Relaxed structures: Ti2CuSn

One point defect at a time was put into Ti2CuSn: Sn-on-Ti antisite; Sn vacancy; Ti-on-Sn antisite. The perfect cell has 32 atoms. Its lattice was held, and the atoms relaxed.

Ti2CuSn (P4/mmm), relaxed in r2SCAN+SOC:
{"group": "P4/mmm", "cell": {"a": 3.972, "c": 4.164}, "sites": [["Cu", "1a", 0, 0, 0], ["Sn", "1c", 0.5, 0.5, 0], ["Ti", "2e", 0, 0.5, 0.5]]}

A neutral Sn-on-Ti antisite in Ti2CuSn (P4/mmm), 32-atom cell, relaxed in r2SCAN:
{"group": "Fmmm", "cell": {"a": 8.33, "b": 15.886, "c": 15.886}, "sites": [["Cu", "16j", 0.25, 0.25, 0.1263], ["Cu", "16n", 0.2395, 0, 0.3734], ["Sn", "4a", 0, 0, 0], ["Sn", "16k", 0.25, 0.1255, 0.25], ["Sn", "16o", 0.2425, 0.1299, 0.5], ["Ti", "4b", 0, 0, 0.5], ["Ti", "8c", 0, 0.25, 0.25], ["Ti", "8h", 0, 0.2469, 0], ["Ti", "8i", 0, 0, 0.2499], ["Ti", "16m", 0, 0.1236, 0.1224], ["Ti", "16m", 0, 0.1252, 0.3755]]}

A neutral Sn-on-Ti antisite in Ti2CuSn (P4/mmm), 32-atom cell, relaxed in PBEsol:
{"group": "Fmmm", "cell": {"a": 8.332, "b": 15.68, "c": 15.68}, "sites": [["Cu", "16j", 0.25, 0.25, 0.1264], ["Cu", "16n", 0.2403, 0, 0.1265], ["Sn", "4b", 0, 0, 0.5], ["Sn", "16k", 0.25, 0.1255, 0.25], ["Sn", "16o", 0.2429, 0.1298, 0], ["Ti", "4a", 0, 0, 0], ["Ti", "8c", 0, 0.25, 0.25], ["Ti", "8h", 0, 0.2472, 0.5], ["Ti", "8i", 0, 0, 0.2504], ["Ti", "16m", 0, 0.1241, 0.3774], ["Ti", "16m", 0, 0.1249, 0.1247]]}

A neutral Sn-on-Ti antisite in Ti2CuSn (P4/mmm), 32-atom cell, relaxed in r2SCAN+SOC:
{"group": "Fmmm", "cell": {"a": 8.327, "b": 15.887, "c": 15.887}, "sites": [["Cu", "16j", 0.25, 0.25, 0.1263], ["Cu", "16n", 0.2396, 0, 0.1266], ["Sn", "4b", 0, 0, 0.5], ["Sn", "16k", 0.25, 0.1255, 0.25], ["Sn", "16o", 0.2425, 0.1299, 0], ["Ti", "4a", 0, 0, 0], ["Ti", "8c", 0, 0.25, 0.25], ["Ti", "8h", 0, 0.2469, 0.5], ["Ti", "8i", 0, 0, 0.2501], ["Ti", "16m", 0, 0.1236, 0.3776], ["Ti", "16m", 0, 0.1252, 0.1245]]}

A neutral Sn vacancy in Ti2CuSn (P4/mmm), 32-atom cell, relaxed in r2SCAN:
{"group": "I4/mmm", "cell": {"a": 11.233, "c": 8.33}, "sites": [["Cu", "8i", 0, 0.2567, 0], ["Cu", "8j", 0, 0.2465, 0.5], ["Sn", "2b", 0, 0, 0.5], ["Sn", "4c", 0, 0.5, 0], ["Sn", "8h", 0.2433, 0.2433, 0.5], ["Ti", "16k", 0.127, 0.373, 0.25], ["Ti", "16m", 0.1217, 0.1217, 0.2341]]}

A neutral Sn vacancy in Ti2CuSn (P4/mmm), 32-atom cell, relaxed in PBEsol:
{"group": "I4/mmm", "cell": {"a": 11.087, "c": 8.332}, "sites": [["Cu", "8i", 0, 0.2561, 0], ["Cu", "8j", 0, 0.2467, 0.5], ["Sn", "2b", 0, 0, 0.5], ["Sn", "4c", 0, 0.5, 0], ["Sn", "8h", 0.2429, 0.2429, 0.5], ["Ti", "16k", 0.1272, 0.3728, 0.25], ["Ti", "16m", 0.1211, 0.1211, 0.2324]]}

A neutral Sn vacancy in Ti2CuSn (P4/mmm), 32-atom cell, relaxed in r2SCAN+SOC:
{"group": "I4/mmm", "cell": {"a": 11.234, "c": 8.327}, "sites": [["Cu", "8i", 0, 0.2566, 0], ["Cu", "8j", 0, 0.2466, 0.5], ["Sn", "2b", 0, 0, 0.5], ["Sn", "4c", 0, 0.5, 0], ["Sn", "8h", 0.2434, 0.2434, 0.5], ["Ti", "16k", 0.127, 0.373, 0.25], ["Ti", "16m", 0.1217, 0.1217, 0.2342]]}

A neutral Ti-on-Sn antisite in Ti2CuSn (P4/mmm), 32-atom cell, relaxed in r2SCAN:
{"group": "I4/mmm", "cell": {"a": 11.233, "c": 8.33}, "sites": [["Cu", "8i", 0, 0.246, 0], ["Cu", "8j", 0, 0.2487, 0.5], ["Sn", "2b", 0, 0, 0.5], ["Sn", "4c", 0, 0.5, 0], ["Sn", "8h", 0.2499, 0.2499, 0], ["Ti", "2a", 0, 0, 0], ["Ti", "16k", 0.125, 0.375, 0.25], ["Ti", "16m", 0.1227, 0.1227, 0.2456]]}

A neutral Ti-on-Sn antisite in Ti2CuSn (P4/mmm), 32-atom cell, relaxed in PBEsol:
{"group": "I4/mmm", "cell": {"a": 11.087, "c": 8.332}, "sites": [["Cu", "8i", 0, 0.2473, 0], ["Cu", "8j", 0, 0.2487, 0.5], ["Sn", "2b", 0, 0, 0.5], ["Sn", "4c", 0, 0.5, 0], ["Sn", "8h", 0.2491, 0.2491, 0.5], ["Ti", "2a", 0, 0, 0], ["Ti", "16k", 0.1252, 0.3748, 0.25], ["Ti", "16m", 0.1227, 0.1227, 0.2441]]}

A neutral Ti-on-Sn antisite in Ti2CuSn (P4/mmm), 32-atom cell, relaxed in r2SCAN+SOC:
{"group": "I4/mmm", "cell": {"a": 11.234, "c": 8.327}, "sites": [["Cu", "8i", 0, 0.2461, 0], ["Cu", "8j", 0, 0.2487, 0.5], ["Sn", "2b", 0, 0, 0.5], ["Sn", "4c", 0, 0.5, 0], ["Sn", "8h", 0.2499, 0.2499, 0], ["Ti", "2a", 0, 0, 0], ["Ti", "16k", 0.125, 0.375, 0.25], ["Ti", "16m", 0.1228, 0.1228, 0.2456]]}
